Relaxed structures: Ti2MoFe

A uniaxial stress strained Ti2MoFe along [001]. Positive strain is tensile. Indices refer to the conventional cell of the ordered crystal (P2/m). The atoms and the rest of the lattice relaxed, so that the only stress is the imposed one.

Ti2MoFe (P2/m), -2% uniaxial strain along [001], spin-polarized, relaxed in PBE (Quantum ESPRESSO):
{"group": "P2/m", "cell": {"a": 2.79, "b": 4.156, "c": 5.038, "beta": 98.29}, "sites": [["Fe", "1e", 0.5, 0.5, 0], ["Mo", "1f", 0, 0.5, 0.5], ["Ti", "2m", 0.2508, 0, 0.2408]]}

Ti2MoFe (P2/m), -1% uniaxial strain along [001], spin-polarized, relaxed in PBE (Quantum ESPRESSO):
{"group": "P2/m", "cell": {"a": 2.777, "b": 4.146, "c": 5.09, "beta": 98.14}, "sites": [["Fe", "1e", 0.5, 0.5, 0], ["Mo", "1f", 0, 0.5, 0.5], ["Ti", "2m", 0.25, 0, 0.2408]]}

Ti2MoFe (P2/m), +1% uniaxial strain along [001], spin-polarized, relaxed in PBE (Quantum ESPRESSO):
{"group": "P2/m", "cell": {"a": 2.756, "b": 4.125, "c": 5.192, "beta": 97.94}, "sites": [["Fe", "1e", 0.5, 0.5, 0], ["Mo", "1f", 0, 0.5, 0.5], ["Ti", "2m", 0.2491, 0, 0.2406]]}

Ti2MoFe (P2/m), +2% uniaxial strain along [001], spin-polarized, relaxed in PBE (Quantum ESPRESSO):
{"group": "P2/m", "cell": {"a": 2.747, "b": 4.114, "c": 5.244, "beta": 97.9}, "sites": [["Fe", "1e", 0.5, 0.5, 0], ["Mo", "1f", 0, 0.5, 0.5], ["Ti", "2m", 0.2489, 0, 0.2405]]}

Ti2MoFe (P2/m), +2% uniaxial strain along [001], other dimensions held, spin-polarized, relaxed in PBE (Quantum ESPRESSO):
{"group": "P2/m", "cell": {"a": 2.767, "b": 4.136, "c": 5.244, "beta": 98.19}, "sites": [["Fe", "1e", 0.5, 0.5, 0], ["Mo", "1f", 0, 0.5, 0.5], ["Ti", "2m", 0.2493, 0, 0.241]]}
